Cubic Hf3ZrMn4Rh4Ge4 from first principles

Hf3ZrMn4Rh4Ge4 was modelled from TiMnRhGe (F-43m) by replacing Ti by Zr, then replacing 75% of the Zr by Hf in an ordered pattern.

HSE06: hybrid DFT, gave the structure
r2SCAN: meta-GGA DFT, relaxed for itself
SevenNet-l3i5: machine-learned potential, relaxed for itself

Computing times, on virtual CPUs of a shared AMD EPYC server
Method | k-points | One run
HSE06 | 4×4×4 | 85 s on 4 CPUs
r2SCAN | 4×4×4 | 76 s on 1 CPU
r2SCAN+rVV10 | 4×4×4 | 3.2 min on 4 CPUs
LC-ωPBE | 3×3×3 | 4.3 min on 2 CPUs
SevenNet-l3i5 | n/a | under 1 s on 1 CPU
One run is the wall time to compute the 16-atom cell from scratch, at fixed geometry with those k-points, plus any analysis of its bands, orbitals and charges, which differs between methods.

The properties listed below are for a state with no moment on Mn. The formation energy's elemental references include antiferromagnetic fcc Mn.

The crystal is cubic (P-43m). Its primitive cell in extended XYZ format, in Å:
16
Lattice="6.1383 0 0 0 -4.3404 -4.3404 0 4.3404 -4.3404" pbc="T T T"
Hf 0 0 0
Hf 0 0 -4.34
Hf 3.069 -2.17 -2.17
Zr 3.069 2.17 -2.17
Mn 4.607 0.005 -6.511
Mn 4.607 -0.005 -2.17
Mn 1.531 -2.17 -4.335
Mn 1.531 2.17 -4.346
Ge 3.069 0 -4.34
Ge 3.069 0 0
Ge 0 -2.17 -2.17
Ge 0 2.17 -2.17
Rh 1.532 -0.004 -2.17
Rh 1.532 0.004 -6.511
Rh 4.607 2.17 -4.344
Rh 4.607 -2.17 -4.336

Method | Band gap (eV) | Formation energy (eV/atom) | Volume per atom (Å³) | Harmonic-mean electron mass (m_e)
HSE06 | 0.93 | −0.334 | 14.46 | n/a
r2SCAN | 0.32 | −0.433 | 14.47 | 1.988
SevenNet-l3i5 | n/a | −0.503 | 14.85 | n/a

In HSE06 the gap is direct in this ordered cell. LC-ωPBE typically makes a semiconductor's gap 4.5 eV too wide. The hybrid LC-ωPBE in a DFT program disagrees on the band gap, giving 4.86 eV.

At 0 K, PBEsol in a DFT program finds no imaginary vibration at the zone centre, though SevenNet-l3i5 finds it unstable, with imaginary vibration at the zone centre (down to 38i cm⁻¹).